Relaxed structures: TaWMo2Se8

One point defect at a time was put into TaWMo2Se8: Se vacancy (site 1 of 4); Mo vacancy (site 2 of 2). The perfect cell has 24 atoms. Its lattice was held, and the atoms relaxed.

TaWMo2Se8 (Pmm2), relaxed in PBE+D3(BJ) (GPAW):
{"group": "Pmm2", "cell": {"a": 3.315, "b": 12.62, "c": 5.746}, "sites": [["Mo", "1b", 0, 0.5, 0.3332], ["Mo", "1d", 0.5, 0.5, 0.8333], ["Se", "2g", 0, 0.1321, 0.3304], ["Se", "2g", 0, 0.3686, 0.6665], ["Se", "2h", 0.5, 0.136, 0.8361], ["Se", "2h", 0.5, 0.3686, 0.1666], ["Ta", "1a", 0, 0, 0.6726], ["W", "1c", 0.5, 0, 0.1617]]}

A neutral Se vacancy (site 1 of 4) in TaWMo2Se8 (Pmm2), 24-atom cell, relaxed in PBE+D3(BJ) (GPAW):
23
Lattice="0 -6.6306 0 5.7463 3.3153 0 0 0 12.6198" pbc="T T T"
Ta 1.882 -3.314 0.004
W 4.808 -1.658 0.007
Ta 1.882 -0.002 0.004
W 4.809 1.658 0.006
Se 0.94 -4.973 1.715
Se 3.843 -3.316 1.672
Se 0.938 -1.658 1.716
Se 3.843 0 1.672
Se 1.937 -3.282 4.66
Se 4.756 -1.658 4.658
Se 1.937 -0.033 4.66
Se 4.795 1.658 4.654
Mo 0.962 -4.973 6.297
Mo 3.856 -3.351 6.307
Mo 0.92 -1.658 6.31
Mo 3.856 0.035 6.307
Se 1.917 -3.325 7.957
Se 4.803 -1.658 7.957
Se 1.917 0.01 7.957
Se 0.936 -4.973 10.906
Se 0.934 -1.658 10.904
Se 3.846 -3.316 10.951
Se 3.846 0.001 10.951

A neutral Mo vacancy (site 2 of 2) in TaWMo2Se8 (Pmm2), 24-atom cell, relaxed in PBE+D3(BJ) (GPAW):
{"group": "Amm2", "cell": {"a": 12.62, "b": 6.631, "c": 11.493}, "sites": [["Mo", "2b", 0.5, 0, 0.8345], ["Mo", "4e", 0.5, 0.2498, 0.5844], ["Se", "4c", 0.1323, 0, 0.3339], ["Se", "4c", 0.1325, 0, 0.8338], ["Se", "4c", 0.3684, 0, 0.6679], ["Se", "4c", 0.3718, 0, 0.1699], ["Se", "8f", 0.1362, 0.25, 0.0808], ["Se", "8f", 0.3715, 0.247, 0.4169], ["Ta", "2a", 0, 0, 0.1635], ["Ta", "2a", 0, 0, 0.6628], ["W", "4d", 0, 0.2499, 0.4176]]}
